Crystal record: MgRhZn (Pm)

The starting structure is a calculated one from the Alexandria database (agm002099751).

Method
Structure relaxed by PBEsol in our DFT code. Relaxed separately: the hybrid HSE06 (our DFT code).

Computing times, on virtual CPUs of a shared AMD EPYC server
Method | k-points | One run
PBEsol (our DFT code) | 9×13×6 | 84 s on 1 CPU
r2SCAN (our DFT code) | 9×13×6 | 85 s on 1 CPU
HSE06 (our DFT code) | 7×11×5 | 90 s on 4 CPUs
HISS (our DFT code) | 7×11×5 | 92 s on 4 CPUs
One run is the wall time to compute the 6-atom cell from scratch, at fixed geometry with those k-points, plus any analysis of its bands, orbitals and charges, which differs between methods.

The plasma energy is the unscreened one, from the bands' slopes on the Fermi surface, which was sampled on a fine grid of its own, and not on the k-mesh. It is not the plasmon's energy, which is shifted by transitions between bands. Among metals that have been measured, Drude fits to optical data mostly come within 10% of such values for simple and noble metals. They are up to about 40% lower for transition metals and their compounds, and lower still for strongly correlated ones. The mean over directions is a root mean square. The resistivity is only the part that phonons cause in a perfect, ordered crystal, by the Boltzmann equation with harmonic phonons and no thermal expansion. In tests, half of 74 compounds measured 1.1 to 2 times r2SCAN's value, or 1.2 to 2.1 times PBEsol's, in part from their defects. A quarter measured more, carbides often several times as much, and a few about a third less than was computed. The mean over directions is the inverse of the mean conductivity, and is near a polycrystal's value. HSE06 tends to make a metal's bands too wide and its moments too large, so a GGA is often nearer to measurement.

Properties
Formation energy (eV/atom): PBEsol gives −0.369, HSE06 gives −0.505
Volume per atom (Å³): PBEsol gives 14.70, HSE06 gives 15.00
Resistivity from phonons at 300 K (mean over directions), in μΩ cm: PBEsol gives 9.01
Drude plasma energy (mean over directions), in eV: PBEsol gives 5.02

It has no band gap in PBEsol. It has none in HSE06 or HISS either. VdW-DF2 in the program VASP disagrees on the volume per atom, giving 16.49 Å³.

Stability
At 0 K, PBEsol finds no imaginary vibration in a supercell of 144 atoms. The machine-learned potential PET-MAD-S 1.6 relaxes the crystal into a higher symmetry, or very nearly so.

Structure
The crystal is monoclinic (Pm). Its primitive cell in POSCAR format:
MgRhZn
1.0
4.3209 0 -0.0475
0 3.0746 0
-1.6255 0 6.6569
Mg Zn Rh
2 2 2
Direct
0.9938 0 0.9989
0.7516 0.5 0.6026
0.473 0.5 0.9606
0.1483 0.5 0.3457
0.6143 0 0.2669
0.2755 0 0.6646